Relaxed structures from a DFT study of interstitial Cr in Sc2O3 (Ia-3)

They can include metastable forms and reference structures, such as a clean host or a free molecule. Learned potentials proposed many of the starting structures, and made any amorphous part.

A periodic cell (CrO96Sc64, charge +2, atomic moments summing to 1.7 μB), relaxed in r2SCAN:
161
Lattice="-9.8336 -9.8336 0 -9.8336 0 -9.8336 0 -9.8336 -9.8336" pbc="T T T"
Sc -19.655 -19.656 -19.655
O -11.231 -11.106 -18.707
O -13.841 -13.377 -18.38
O -16.031 -15.668 -18.29
Sc -12.65 -14.769 -17.2
Sc -11.94 -9.821 -17.189
Sc -14.753 -12.292 -16.851
Sc -9.825 -7.376 -16.855
O -16.042 -13.817 -16.148
O -13.459 -10.777 -16.148
O -8.536 -8.889 -16.139
O -15.668 -18.288 -16.03
O -13.813 -16.145 -16.049
O -10.765 -11.221 -16.031
O -18.286 -16.033 -15.67
O -13.356 -13.466 -15.698
O -11.219 -8.543 -15.687
Sc -12.291 -16.847 -14.757
Sc -14.743 -14.751 -14.751
Sc -17.182 -12.656 -14.779
Sc -14.746 -9.841 -14.754
Sc -9.839 -4.938 -14.762
Sc -9.844 -14.753 -14.748
Sc -12.289 -11.945 -14.748
Sc -9.832 -9.837 -14.745
Sc -7.373 -7.734 -14.748
O -13.373 -18.38 -13.838
O -16.14 -16.048 -13.817
O -11.233 -13.465 -13.811
O -8.438 -11.124 -13.805
O -13.362 -8.555 -13.819
O -10.776 -16.148 -13.46
O -15.686 -13.361 -13.468
O -13.811 -11.23 -13.466
O -8.887 -8.437 -13.456
O -10.774 -6.34 -13.471
O -13.464 -15.697 -13.36
O -18.359 -13.845 -13.381
O -8.559 -13.82 -13.363
O -11.118 -10.772 -13.354
O -6.199 -8.921 -13.359
Sc -14.77 -17.196 -12.652
Sc -9.84 -12.295 -12.638
Sc -16.835 -14.762 -12.292
Sc -11.945 -14.747 -12.288
Sc -12.638 -9.837 -12.295
Sc -7.747 -9.823 -12.291
Sc -2.801 -9.671 -12.293
Sc -11.948 -5.079 -12.29
Sc -5.123 -12.275 -11.952
Sc -9.822 -17.188 -11.94
Sc -14.743 -12.289 -11.945
Sc -9.812 -7.389 -11.931
O -11.109 -18.701 -11.225
O -8.543 -15.687 -11.219
O -13.465 -13.813 -11.229
O -16.024 -10.764 -11.219
O -6.223 -10.739 -11.202
O -11.118 -8.887 -11.224
O -8.55 -5.83 -11.224
O -10.88 -3.414 -11.156
O -10.773 -13.354 -11.117
O -18.69 -11.233 -11.108
O -8.897 -11.224 -11.115
O -13.806 -8.436 -11.123
O -3.975 -8.411 -11.112
O -5.862 -6.314 -11.127
O -3.437 -11.14 -10.892
O -11.221 -16.029 -10.765
O -16.145 -13.46 -10.778
O -6.342 -13.466 -10.774
O -13.351 -11.118 -10.773
O -8.443 -8.536 -10.766
O -11.209 -6.204 -10.746
Sc -7.375 -16.855 -9.827
Sc -4.937 -14.76 -9.84
Sc -14.752 -14.747 -9.839
Sc -9.838 -14.743 -9.83
Sc -12.295 -12.638 -9.835
Sc -17.18 -11.941 -9.815
Sc -7.401 -11.928 -9.804
Sc -14.74 -9.83 -9.835
Sc -9.84 -9.834 -9.832
Sc -4.911 -9.813 -9.822
Sc -12.292 -7.736 -9.826
Sc -2.442 -7.704 -9.811
Sc -7.377 -7.017 -9.836
Sc -9.824 -4.908 -9.815
Sc -12.306 -2.788 -9.688
O -8.441 -13.455 -8.882
O -11.228 -11.117 -8.886
O -6.298 -8.551 -8.913
O -16.14 -8.536 -8.888
O -13.364 -6.195 -8.924
O -3.531 -6.207 -8.897
O -8.443 -3.623 -8.901
O -13.819 -13.362 -8.552
O -5.835 -11.221 -8.554
O -8.915 -6.295 -8.553
O -8.888 -16.14 -8.537
O -15.682 -11.218 -8.538
O -10.77 -8.439 -8.535
O -0.93 -8.436 -8.542
O -11.124 -13.806 -8.435
O -8.542 -10.767 -8.436
O -13.456 -8.884 -8.436
O -3.625 -8.9 -8.444
O -6.214 -5.861 -8.444
O -11.117 -3.974 -8.423
O -8.541 -0.933 -8.436
Sc -9.831 -12.291 -7.732
Sc -14.748 -7.374 -7.732
Sc -4.925 -7.374 -7.729
Sc -9.817 -2.445 -7.71
Sc -7.733 -14.75 -7.375
Sc -16.854 -9.827 -7.374
Sc -11.934 -9.814 -7.384
Sc -7.018 -9.834 -7.375
Sc -7.73 -4.923 -7.375
Sc -2.811 -4.929 -7.395
Sc -9.836 -7.376 -7.018
Sc -4.934 -2.472 -7.039
O -13.467 -10.775 -6.327
O -8.552 -8.915 -6.294
O -11.129 -5.866 -6.314
O -1.292 -5.85 -6.307
O -6.21 -3.984 -6.313
O -8.916 -13.363 -6.195
O -10.743 -11.206 -6.204
O -5.862 -8.444 -6.213
O -3.987 -6.314 -6.209
O -8.902 -3.532 -6.211
O -6.309 -11.129 -5.867
O -8.444 -6.214 -5.862
O -3.519 -3.644 -5.876
O -11.22 -8.555 -5.827
O -6.308 -1.294 -5.848
Sc -12.277 -11.962 -5.062
Sc -9.813 -9.824 -4.91
Sc -7.375 -7.729 -4.923
Sc -2.474 -7.046 -4.939
Sc -4.928 -4.928 -4.928
Sc -7.404 -2.81 -4.934
Sc -4.926 -0.008 -4.935
O -8.407 -11.118 -3.975
O -6.314 -6.208 -3.985
O -1.479 -3.611 -3.858
O -8.898 -8.446 -3.622
O -5.893 -3.517 -3.641
O -3.869 -1.502 -3.594
O -6.206 -8.897 -3.531
O -3.639 -5.884 -3.525
O -11.134 -10.903 -3.402
Sc -9.626 -12.31 -2.798
Sc -4.927 -7.396 -2.81
Sc -7.05 -4.942 -2.476
Cr -2.458 -2.459 -2.458
Sc -7.699 -9.809 -2.441
O -3.616 -3.848 -1.515
O -5.851 -6.305 -1.295
O -8.434 -8.543 -0.931

A periodic cell (CrO96Sc64), relaxed in r2SCAN:
161
Lattice="-9.8336 -9.8336 0 -9.8336 0 -9.8336 0 -9.8336 -9.8336" pbc="T T T"
Sc -14.739 -14.738 -19.657
Sc -9.845 -9.843 -19.655
O -11.235 -11.142 -18.663
O -13.747 -13.349 -18.358
O -16.034 -15.681 -18.269
Sc -12.62 -14.84 -17.195
Cr -12.292 -12.292 -17.209
Sc -11.963 -9.744 -17.222
Sc -14.839 -12.279 -16.879
Sc -9.829 -7.366 -16.853
O -13.441 -10.837 -16.151
O -16.065 -13.83 -16.13
O -10.837 -11.235 -16.058
O -8.55 -8.903 -16.148
O -15.696 -18.274 -16.042
O -13.812 -16.175 -16.024
O -13.349 -13.442 -15.753
O -18.279 -16.04 -15.686
O -11.213 -8.519 -15.67
Sc -14.739 -14.742 -14.762
Sc -14.74 -9.845 -14.762
Sc -9.845 -9.846 -14.76
Sc -7.383 -7.728 -14.752
Sc -12.281 -16.871 -14.733
Sc -17.218 -12.647 -14.746
Sc -12.278 -11.964 -14.661
O -13.366 -18.378 -13.818
O -16.14 -16.033 -13.825
O -11.213 -13.482 -13.774
O -8.44 -11.128 -13.816
O -13.352 -8.55 -13.82
O -10.764 -16.153 -13.451
O -15.681 -13.352 -13.466
O -8.91 -8.445 -13.469
O -10.769 -6.305 -13.46
O -13.456 -15.685 -13.356
O -18.378 -13.815 -13.361
O -13.831 -11.214 -13.437
O -6.213 -8.891 -13.363
O -8.535 -13.82 -13.346
O -11.106 -10.771 -13.326
Sc -14.758 -17.201 -12.652
Sc -9.817 -12.302 -12.629
Sc -11.935 -14.761 -12.276
Sc -16.855 -14.748 -12.299
Sc -12.646 -9.83 -12.283
Sc -7.736 -9.827 -12.3
Sc -2.815 -9.823 -12.307
Sc -11.937 -4.921 -12.3
Sc -4.934 -12.282 -11.954
Sc -9.825 -17.217 -11.931
Sc -14.751 -12.289 -11.933
Sc -9.835 -7.368 -11.939
O -11.127 -18.733 -11.227
O -8.536 -15.694 -11.22
O -13.458 -13.811 -11.227
O -16.04 -10.769 -11.222
O -6.215 -10.764 -11.236
O -11.125 -8.886 -11.226
O -8.551 -5.842 -11.222
O -10.764 -13.359 -11.108
O -18.736 -11.232 -11.117
O -8.901 -11.218 -11.123
O -13.813 -8.446 -11.124
O -3.985 -8.432 -11.132
O -5.859 -6.305 -11.129
O -10.753 -3.537 -11.147
O -11.217 -16.04 -10.766
O -16.143 -13.458 -10.78
O -6.311 -13.457 -10.766
O -13.354 -11.123 -10.764
O -3.536 -11.103 -10.809
O -8.445 -8.538 -10.777
O -11.23 -6.2 -10.764
Sc -2.468 -7.712 -9.85
Sc -12.305 -2.787 -9.922
Sc -7.367 -16.856 -9.831
Sc -9.828 -14.751 -9.826
Sc -14.751 -14.743 -9.839
Sc -12.289 -12.644 -9.83
Sc -17.2 -11.937 -9.837
Sc -7.391 -11.935 -9.844
Sc -14.747 -9.837 -9.829
Sc -9.841 -9.828 -9.834
Sc -4.92 -9.83 -9.838
Sc -12.295 -7.733 -9.835
Sc -7.383 -7.015 -9.841
Sc -9.842 -4.905 -9.822
O -8.441 -13.458 -8.893
O -11.231 -11.12 -8.895
O -16.139 -8.544 -8.897
O -6.32 -8.536 -8.902
O -13.37 -6.231 -8.914
O -3.526 -6.192 -8.904
O -8.41 -3.644 -8.895
O -5.892 -11.213 -8.564
O -0.937 -8.41 -8.56
O -8.887 -16.144 -8.542
O -13.813 -13.353 -8.546
O -15.681 -11.228 -8.544
O -3.648 -8.859 -8.453
O -10.774 -8.439 -8.541
O -8.9 -6.312 -8.54
O -8.52 -0.921 -8.453
O -11.122 -13.811 -8.437
O -8.559 -10.765 -8.443
O -13.462 -8.903 -8.437
O -6.206 -5.849 -8.449
O -11.142 -3.914 -8.432
Sc -9.838 -12.289 -7.726
Sc -14.755 -7.384 -7.73
Sc -4.928 -7.36 -7.732
Sc -9.745 -2.472 -7.703
Sc -7.734 -14.752 -7.373
Sc -16.85 -9.832 -7.377
Sc -11.941 -9.835 -7.372
Sc -7.039 -9.817 -7.385
Sc -7.712 -4.934 -7.365
Sc -2.811 -4.914 -7.378
Sc -9.822 -7.391 -7.018
Sc -4.915 -2.461 -7.023
O -13.463 -10.772 -6.313
O -8.544 -8.901 -6.301
O -11.101 -5.891 -6.296
O -1.289 -5.846 -6.313
O -6.193 -3.986 -6.307
O -8.904 -13.355 -6.206
O -10.772 -11.23 -6.203
O -5.849 -8.439 -6.21
O -3.976 -6.311 -6.21
O -8.859 -3.538 -6.185
O -6.341 -11.107 -5.854
O -3.52 -3.629 -5.856
O -6.311 -1.293 -5.856
O -11.224 -8.558 -5.847
O -8.43 -6.216 -5.848
Sc -9.838 -14.746 -4.921
Sc -12.295 -11.94 -4.92
Sc -9.833 -9.841 -4.911
Sc -7.367 -7.736 -4.909
Sc -2.455 -7.017 -4.915
Sc -9.829 -4.921 -4.912
Sc -4.91 -4.923 -4.916
Sc -7.36 -2.816 -4.905
Sc -4.923 0.001 -4.923
O -8.442 -11.126 -3.97
O -6.305 -6.213 -3.973
O -1.396 -3.628 -3.986
O -8.891 -8.447 -3.621
O -5.849 -3.532 -3.626
O -3.987 -1.391 -3.642
O -11.126 -10.774 -3.523
O -6.199 -8.91 -3.528
O -3.624 -5.865 -3.524
Sc -9.833 -12.295 -2.817
Sc -4.914 -7.384 -2.811
Sc -7.728 -9.837 -2.451
Sc -7.013 -4.925 -2.449
O -3.644 -3.98 -1.424
O -5.839 -6.307 -1.281
O -8.443 -8.552 -0.925

A periodic cell (CrO96Sc64, charge +1, atomic moments summing to 0.8 μB), relaxed in r2SCAN:
161
Lattice="-9.8336 -9.8336 0 -9.8336 0 -9.8336 0 -9.8336 -9.8336" pbc="T T T"
O -11.285 -11.135 -18.64
O -13.722 -13.298 -18.366
O -16.031 -15.67 -18.274
Sc -12.63 -14.876 -17.22
Cr -12.293 -12.291 -17.21
Sc -11.953 -9.707 -17.198
Sc -14.877 -12.303 -16.87
Sc -9.817 -7.362 -16.851
O -13.449 -10.861 -16.202
O -16.053 -13.837 -16.123
O -10.862 -11.285 -16.053
O -8.552 -8.913 -16.143
O -15.697 -18.272 -16.041
O -13.809 -16.173 -16.032
O -13.299 -13.448 -15.778
O -18.275 -16.045 -15.682
O -11.205 -8.53 -15.664
Sc -14.736 -14.756 -14.753
Sc -12.279 -16.874 -14.737
Sc -17.221 -12.65 -14.734
Sc -9.836 -9.847 -14.745
Sc -7.381 -7.733 -14.75
Sc -12.303 -11.953 -14.625
O -13.362 -18.375 -13.818
O -16.132 -16.035 -13.829
O -11.224 -13.476 -13.788
O -8.446 -11.132 -13.817
O -13.357 -8.553 -13.831
O -10.764 -16.149 -13.458
O -15.67 -13.357 -13.469
O -8.913 -8.453 -13.466
O -10.765 -6.308 -13.456
O -13.452 -15.684 -13.363
O -18.372 -13.819 -13.358
O -8.541 -13.82 -13.351
O -13.837 -11.207 -13.448
O -6.212 -8.889 -13.359
O -11.114 -10.773 -13.328
Sc -14.752 -17.204 -12.65
Sc -9.819 -12.304 -12.626
Sc -16.849 -14.751 -12.298
Sc -11.935 -14.762 -12.274
Sc -12.648 -9.818 -12.28
Sc -7.732 -9.831 -12.297
Sc -2.814 -9.822 -12.31
Sc -11.933 -4.933 -12.304
Sc -4.93 -12.28 -11.957
Sc -9.83 -17.214 -11.934
Sc -14.758 -12.29 -11.93
Sc -9.832 -7.369 -11.934
O -11.13 -18.734 -11.221
O -8.537 -15.695 -11.225
O -13.459 -13.809 -11.231
O -16.044 -10.766 -11.225
O -6.208 -10.765 -11.232
O -11.124 -8.885 -11.228
O -8.547 -5.838 -11.215
O -10.766 -13.361 -11.112
O -18.747 -11.227 -11.114
O -8.9 -11.22 -11.125
O -13.817 -8.442 -11.129
O -3.984 -8.435 -11.126
O -5.859 -6.309 -11.129
O -10.745 -3.543 -11.136
O -11.22 -16.042 -10.767
O -16.144 -13.459 -10.781
O -6.304 -13.452 -10.765
O -13.356 -11.12 -10.773
O -3.525 -11.108 -10.796
O -8.44 -8.538 -10.778
O -11.225 -6.197 -10.754
Sc -12.28 -2.797 -9.96
Sc -7.368 -16.85 -9.834
Sc -14.749 -14.745 -9.838
Sc -9.829 -14.749 -9.828
Sc -4.913 -14.736 -9.839
Sc -12.29 -12.641 -9.829
Sc -17.196 -11.934 -9.849
Sc -7.393 -11.936 -9.845
Sc -14.746 -9.837 -9.83
Sc -9.838 -9.829 -9.832
Sc -4.924 -9.826 -9.841
Sc -0.013 -9.828 -9.831
Sc -12.293 -7.736 -9.842
Sc -2.47 -7.709 -9.848
Sc -7.38 -7.017 -9.837
Sc -9.827 -4.914 -9.82
O -8.437 -13.459 -8.891
O -11.229 -11.118 -8.896
O -16.142 -8.539 -8.901
O -6.316 -8.541 -8.902
O -13.377 -6.22 -8.921
O -3.528 -6.197 -8.901
O -8.411 -3.636 -8.894
O -5.88 -11.224 -8.559
O -0.939 -8.41 -8.552
O -8.885 -16.145 -8.543
O -13.814 -13.355 -8.548
O -15.69 -11.226 -8.546
O -10.776 -8.435 -8.542
O -8.901 -6.305 -8.537
O -8.531 -0.913 -8.46
O -11.119 -13.812 -8.439
O -8.554 -10.767 -8.445
O -13.464 -8.894 -8.44
O -3.642 -8.872 -8.442
O -6.208 -5.849 -8.447
O -11.135 -3.888 -8.383
Sc -9.838 -12.289 -7.724
Sc -14.766 -7.387 -7.733
Sc -4.929 -7.357 -7.731
Sc -9.708 -2.447 -7.714
Sc -7.737 -14.758 -7.374
Sc -16.847 -9.825 -7.377
Sc -11.943 -9.836 -7.373
Sc -7.041 -9.819 -7.387
Sc -7.709 -4.931 -7.363
Sc -2.808 -4.913 -7.378
Sc -9.821 -7.393 -7.019
Sc -4.913 -2.46 -7.026
O -13.464 -10.77 -6.312
O -8.542 -8.9 -6.304
O -11.107 -5.877 -6.308
O -1.286 -5.855 -6.311
O -6.196 -3.983 -6.305
O -8.894 -13.357 -6.204
O -10.771 -11.228 -6.201
O -5.848 -8.445 -6.214
O -3.974 -6.314 -6.208
O -8.872 -3.526 -6.191
O -6.34 -11.114 -5.856
O -3.521 -3.631 -5.855
O -6.314 -1.291 -5.858
O -11.221 -8.553 -5.85
O -8.434 -6.209 -5.848
Sc -9.837 -14.746 -4.92
Sc -12.294 -11.942 -4.921
Sc -9.834 -9.838 -4.912
Sc -4.922 -9.836 -4.931
Sc -7.369 -7.733 -4.913
Sc -2.456 -7.013 -4.909
Sc -9.825 -4.925 -4.909
Sc -4.911 -4.921 -4.918
Sc -7.357 -2.815 -4.904
Sc -4.921 -0.001 -4.922
O -8.439 -11.125 -3.968
O -6.308 -6.213 -3.972
O -1.393 -3.629 -3.978
O -8.889 -8.442 -3.622
O -5.85 -3.53 -3.625
O -3.984 -1.389 -3.638
O -11.124 -10.775 -3.519
O -6.201 -8.913 -3.535
O -3.625 -5.866 -3.523
Sc -9.825 -12.294 -2.82
Sc -4.916 -7.382 -2.817
Sc -7.733 -9.834 -2.452
Sc -7.016 -4.92 -2.452
O -3.635 -3.978 -1.423
O -5.835 -6.298 -1.284
O -8.451 -8.549 -0.921

A periodic cell (CrO96Sc64, charge +3, atomic moments summing to 2.6 μB), relaxed in r2SCAN:
161
Lattice="-9.8336 -9.8336 0 -9.8336 0 -9.8336 0 -9.8336 -9.8336" pbc="T T T"
O -11.206 -11.119 -18.761
O -13.803 -13.353 -18.377
O -16.024 -15.682 -18.28
Sc -12.635 -14.757 -17.204
Sc -11.963 -10.052 -17.215
Sc -14.767 -12.324 -16.858
Sc -9.613 -7.383 -16.881
O -16.042 -13.816 -16.132
O -13.479 -10.812 -16.148
O -8.547 -8.929 -16.123
O -15.696 -18.277 -16.031
O -13.809 -16.149 -16.033
O -10.775 -11.25 -16.031
O -11.386 -8.515 -15.843
O -18.249 -16.033 -15.693
O -13.363 -13.475 -15.681
Sc -12.286 -16.865 -14.756
Sc -14.744 -14.761 -14.747
Sc -19.63 -14.728 -14.746
Sc -17.203 -12.644 -14.739
Sc -12.31 -11.969 -14.72
Sc -14.766 -9.851 -14.732
Sc -9.828 -9.87 -14.726
Sc -7.353 -7.74 -14.719
O -13.357 -18.387 -13.802
O -16.147 -16.048 -13.799
O -11.215 -13.458 -13.815
O -8.455 -11.116 -13.831
O -13.35 -8.565 -13.772
O -10.762 -16.137 -13.474
O -15.695 -13.364 -13.451
O -13.819 -11.233 -13.459
O -8.924 -8.45 -13.471
O -10.737 -6.291 -13.465
O -13.459 -15.698 -13.351
O -18.385 -13.834 -13.371
O -8.534 -13.806 -13.361
O -11.125 -10.769 -13.36
O -6.213 -8.902 -13.354
Sc -14.757 -17.21 -12.658
Sc -9.822 -12.297 -12.642
Sc -16.849 -14.754 -12.294
Sc -11.94 -14.733 -12.323
Sc -12.64 -9.852 -12.26
Sc -2.82 -9.865 -12.312
Sc -7.731 -9.833 -12.288
Sc -11.926 -4.888 -12.271
Sc -9.802 -17.19 -11.968
Sc -14.758 -12.289 -11.94
Sc -4.912 -12.296 -11.933
Sc -9.823 -7.376 -11.925
O -11.114 -18.724 -11.25
O -8.54 -15.683 -11.23
O -13.456 -13.817 -11.222
O -16.046 -10.78 -11.22
O -6.195 -10.752 -11.21
O -11.12 -8.887 -11.231
O -8.533 -5.851 -11.228
O -10.762 -13.353 -11.123
O -18.747 -11.212 -11.113
O -8.885 -11.222 -11.131
O -4.009 -8.462 -11.118
O -13.817 -8.449 -11.109
O -5.822 -6.303 -11.111
O -10.764 -3.521 -11.13
O -11.23 -16.021 -10.81
O -16.126 -13.47 -10.751
O -6.302 -13.453 -10.778
O -13.365 -11.127 -10.767
O -8.433 -8.538 -10.784
O -11.222 -6.199 -10.781
O -3.529 -11.114 -10.741
Sc -2.463 -7.703 -10.051
Sc -7.342 -16.86 -9.851
Sc -14.752 -14.716 -9.856
Sc -12.27 -12.616 -9.862
Sc -7.394 -7.013 -9.863
Sc -9.815 -14.734 -9.85
Sc -17.205 -11.935 -9.83
Sc -7.378 -11.942 -9.842
Sc -4.95 -9.858 -9.836
Sc -14.751 -9.829 -9.823
Sc -9.837 -9.825 -9.835
Sc -12.294 -7.72 -9.827
Sc -14.739 -4.916 -9.827
Sc -9.833 -4.919 -9.831
Sc -12.29 -2.826 -9.841
O -8.435 -13.46 -8.902
O -11.218 -11.11 -8.902
O -6.332 -8.553 -8.889
O -16.148 -8.546 -8.886
O -13.351 -6.202 -8.894
O -8.436 -3.62 -8.901
O -3.361 -6.236 -8.74
O -8.854 -16.15 -8.563
O -13.806 -13.335 -8.551
O -8.884 -6.309 -8.552
O -15.7 -11.232 -8.535
O -5.851 -11.224 -8.539
O -10.771 -8.436 -8.549
O -1.09 -8.281 -8.515
O -6.199 -5.823 -8.459
O -11.102 -13.773 -8.434
O -8.54 -10.769 -8.449
O -13.466 -8.895 -8.435
O -11.114 -3.969 -8.442
O -8.554 -0.909 -8.448
O -3.596 -8.741 -8.28
Sc -9.815 -12.261 -7.724
Sc -14.743 -7.372 -7.719
Sc -5.133 -7.37 -7.702
Sc -9.802 -2.479 -7.738
Sc -7.697 -14.722 -7.394
Sc -7.051 -9.864 -7.354
Sc -16.841 -9.843 -7.374
Sc -11.946 -9.827 -7.378
Cr -2.456 -7.375 -7.375
Sc -7.74 -4.909 -7.375
Sc -2.784 -4.7 -7.368
Sc -9.838 -7.38 -7.03
Sc -4.945 -2.438 -7.01
O -1.317 -6.01 -6.471
O -13.467 -10.783 -6.307
O -8.556 -8.904 -6.302
O -11.115 -5.856 -6.315
O -6.194 -4.009 -6.301
O -8.897 -13.361 -6.209
O -10.778 -11.232 -6.204
O -5.892 -8.436 -6.186
O -3.822 -6.472 -6.235
O -8.881 -3.52 -6.213
O -11.229 -8.55 -5.856
O -8.433 -6.207 -5.862
O -6.313 -11.126 -5.846
O -3.541 -3.633 -5.822
O -6.311 -1.299 -5.848
Sc -12.29 -11.926 -4.907
Sc -14.747 -9.833 -4.917
Sc -9.842 -9.837 -4.921
Sc -7.405 -7.726 -4.898
Sc -9.83 -4.923 -4.926
Sc -4.939 -4.914 -4.88
Sc -7.376 -2.818 -4.918
Sc -2.45 -7.049 -4.698
O -8.445 -11.133 -3.969
O -6.305 -6.211 -3.98
O -1.383 -3.639 -4.008
O -8.898 -8.452 -3.624
O -5.834 -3.54 -3.634
O -3.983 -1.397 -3.618
O -11.129 -10.785 -3.517
O -6.207 -8.904 -3.518
O -3.633 -5.862 -3.499
Sc -9.834 -12.29 -2.815
Sc -4.944 -7.396 -2.78
Sc -7.724 -9.845 -2.462
Sc -7.022 -4.908 -2.453
O -3.618 -3.968 -1.397
O -5.849 -6.301 -1.291
O -8.442 -8.542 -0.935
Sc -9.809 -9.838 -0.034

A periodic cell (CrO96Sc64, charge +5, atomic moments summing to 0.9 μB), relaxed in r2SCAN:
161
Lattice="-9.8336 -9.8336 0 -9.8336 0 -9.8336 0 -9.8336 -9.8336" pbc="T T T"
O -11.26 -11.192 -18.7
Cr -18.424 -18.475 -18.557
O -13.806 -13.357 -18.378
O -16.044 -15.697 -18.336
Sc -12.646 -14.758 -17.189
Sc -11.951 -9.873 -17.186
Sc -14.746 -12.279 -16.869
Sc -9.973 -7.298 -16.671
O -8.535 -8.861 -16.404
O -16.033 -13.828 -16.164
O -13.448 -10.771 -16.157
O -15.668 -18.309 -16.036
O -13.834 -16.153 -16.039
O -10.764 -11.228 -16.044
O -18.316 -16.039 -15.716
O -13.361 -13.462 -15.69
O -11.242 -8.542 -15.706
Sc -12.295 -16.864 -14.754
Sc -17.195 -12.636 -14.762
Sc -14.737 -14.733 -14.734
Sc -12.306 -11.956 -14.742
Sc -9.856 -9.872 -14.733
Sc -4.874 -9.838 -14.699
Sc -7.353 -7.698 -14.745
O -13.37 -18.368 -13.813
O -16.163 -16.034 -13.842
O -11.235 -13.459 -13.805
O -8.452 -11.123 -13.846
O -13.346 -8.547 -13.824
O -8.893 -8.436 -13.552
O -15.694 -13.357 -13.471
O -13.804 -11.229 -13.466
O -10.772 -6.307 -13.483
O -10.783 -16.143 -13.449
O -13.471 -15.685 -13.363
O -18.38 -13.812 -13.375
O -11.116 -10.756 -13.378
O -6.21 -8.877 -13.366
O -8.552 -13.826 -13.336
Sc -9.829 -12.278 -12.657
Sc -14.769 -17.191 -12.643
Sc -16.875 -14.756 -12.305
Sc -11.979 -14.728 -12.316
Sc -12.644 -9.826 -12.304
Sc -7.716 -9.837 -12.298
Sc -2.867 -9.83 -12.341
Sc -11.94 -4.922 -12.302
Sc -9.881 -17.158 -11.971
Sc -14.744 -12.302 -11.975
Sc -9.842 -7.38 -11.965
Sc -4.918 -12.282 -11.943
O -11.193 -18.665 -11.307
O -8.512 -15.728 -11.189
O -13.471 -13.794 -11.237
O -18.712 -11.245 -11.163
O -16.045 -10.763 -11.23
O -6.194 -10.772 -11.225
O -11.141 -8.889 -11.236
O -8.554 -5.855 -11.239
O -10.776 -13.344 -11.128
O -8.888 -11.242 -11.133
O -13.863 -8.458 -11.123
O -3.998 -8.418 -11.122
O -5.867 -6.29 -11.137
O -10.766 -3.491 -11.124
O -11.214 -16.017 -10.761
O -6.303 -13.469 -10.774
O -16.162 -13.446 -10.785
O -13.382 -11.112 -10.762
O -3.474 -11.108 -10.77
O -8.451 -8.551 -10.805
O -11.233 -6.197 -10.779
Sc -7.151 -16.689 -10.023
Sc -9.889 -14.656 -9.921
Sc -17.174 -11.968 -9.893
Sc -14.723 -9.88 -9.876
Sc -2.529 -7.68 -9.888
Sc -9.828 -4.924 -9.858
Sc -12.327 -2.862 -9.851
Sc -12.315 -12.63 -9.824
Sc -7.371 -11.961 -9.839
Sc -9.844 -9.841 -9.842
Sc -4.917 -9.841 -9.827
Sc -12.307 -7.718 -9.845
Sc -7.379 -7.035 -9.846
Sc -4.936 -4.917 -9.847
O -8.432 -13.587 -8.891
O -11.244 -11.132 -8.888
O -6.293 -8.552 -8.896
O -13.367 -6.204 -8.878
O -3.534 -6.192 -8.921
O -8.471 -3.508 -8.866
O -16.502 -8.553 -8.842
O -13.831 -13.336 -8.555
O -5.854 -11.23 -8.552
O -0.692 -8.574 -8.608
O -10.815 -8.444 -8.552
O -8.896 -6.284 -8.558
O -8.603 -0.577 -8.58
O -8.719 -16.682 -8.505
O -11.121 -13.845 -8.471
O -15.766 -11.211 -8.521
O -3.532 -8.864 -8.463
O -6.209 -5.85 -8.45
O -8.551 -10.817 -8.448
O -13.574 -8.89 -8.437
O -11.128 -4.008 -8.432
Sc -9.84 -12.299 -7.719
Sc -4.926 -7.372 -7.729
Sc -14.729 -7.334 -7.69
Sc -9.919 -2.564 -7.683
Sc -11.966 -9.835 -7.377
Sc -7.039 -9.839 -7.379
Sc -7.724 -4.921 -7.377
Sc -2.842 -4.903 -7.396
Sc -7.673 -14.727 -7.324
Sc -16.69 -9.942 -7.169
Sc -9.845 -7.373 -7.04
Sc -4.894 -2.499 -7.004
O -13.476 -10.774 -6.311
O -8.558 -8.892 -6.293
O -11.135 -5.858 -6.295
O -1.331 -5.797 -6.295
O -6.215 -3.98 -6.307
O -8.872 -13.361 -6.214
O -10.772 -11.224 -6.2
O -5.857 -8.442 -6.209
O -3.986 -6.301 -6.22
O -8.915 -3.53 -6.194
O -6.297 -11.13 -5.864
O -11.238 -8.547 -5.854
O -8.447 -6.202 -5.86
O -3.526 -3.626 -5.865
O -6.263 -1.341 -5.754
Sc -9.84 -14.713 -4.899
Sc -12.289 -11.943 -4.927
Sc -9.854 -9.822 -4.921
Sc -4.919 -9.838 -4.937
Sc -7.375 -7.719 -4.929
Sc -2.504 -6.998 -4.896
Sc -9.842 -4.929 -4.918
Sc -4.921 -4.921 -4.931
Sc -7.389 -2.848 -4.897
O -8.429 -11.123 -3.994
O -6.307 -6.208 -3.989
O -1.395 -3.626 -3.986
O -5.853 -3.524 -3.626
O -3.973 -1.4 -3.627
O -11.119 -10.769 -3.487
O -6.202 -8.909 -3.533
O -8.87 -8.453 -3.532
O -3.624 -5.852 -3.539
Sc -9.844 -12.332 -2.861
Sc -4.89 -7.391 -2.865
Sc -7.694 -9.893 -2.548
Sc -6.991 -4.873 -2.512
O -5.727 -6.241 -1.367
O -3.621 -3.969 -1.407
O -8.563 -8.581 -0.7
Sc -0.386 -0.3 -0.347
Sc -4.856 -4.862 -0.009
